Computed properties of HfZr3Sb2P2 (P3m1)

The starting structure is a calculated one from the Open Quantum Materials Database.

How was it computed?
The geometry is from r2SCAN (our DFT code, 500 eV cutoff) under symmetry constraints. Values from PBEsol (our DFT code) and the machine-learned potential PET-OMAD-S follow a separate relaxation.

Computing times, on virtual CPUs of a shared AMD EPYC server
Method | k-points | One run
r2SCAN (our DFT code) | 12×12×3 | 79 s on 1 CPU
r2SCAN (VASP) | 12×12×3 | not given
PBEsol (our DFT code) | 12×12×3 | 52 s on 1 CPU
rMGGAC (VASP) | 12×12×3 | not given
r2SCAN+SOC (our DFT code) | 12×12×3 | 2.7 min on 2 CPUs
HSE12s+SOC (our DFT code) | 10×10×3 | 4.1 min on 16 CPUs
HSE06 (our DFT code) | 10×10×3 | 79 s on 8 CPUs
PET-OMAD-S | n/a | under 1 s on 1 CPU
One run is the wall time to compute the 8-atom cell from scratch, at fixed geometry with those k-points, plus any analysis of its bands, orbitals and charges, which differs between methods.

The formation energy's elemental references include orthorhombic P. The density of states is a broadened average over interpolated bands, and can be 20% or more from the value at the Fermi level itself. The k-mesh alone can make changes of about 3% in the density of states, so its trend here is hardly resolved.

Where are the atoms?
data_HfZr3Sb2P2
_symmetry_space_group_name_H-M 'P3m1'
_symmetry_Int_Tables_number 156
_cell_length_a 3.836
_cell_length_b 3.836
_cell_length_c 13.253
_cell_angle_alpha 90
_cell_angle_beta 90
_cell_angle_gamma 120
loop_
_atom_site_label
_atom_site_fract_x
_atom_site_fract_y
_atom_site_fract_z
P1 0.6667 0.3333 0.3969
P2 0.6667 0.3333 0.9007
Zr1 0 0 0.2936
Zr2 0.3333 0.6667 0.5002
Zr3 0.3333 0.6667 0.7961
Sb1 0 0 0.6484
Sb2 0.3333 0.6667 0.1454
Hf1 0 0 0.0006

What does the calculation predict?
Method | Formation energy (eV/atom) | Volume per atom (Å³) | Bulk modulus (GPa) | Density of states at E_F (states/eV per atom)
r2SCAN | −1.248 | 21.11 | n/a | 0.24
PBEsol | −1.188 | 20.46 | 126 | 0.23
PET-OMAD-S | −1.189 | 20.47 | 118 | n/a

It has no band gap in r2SCAN, and the states at the Fermi level are mainly Zr d and Hf d. It has none in HSE12s+SOC or HSE06 either.

What is known of its stability?
At 0 K, PBEsol finds no imaginary vibration at the zone centre.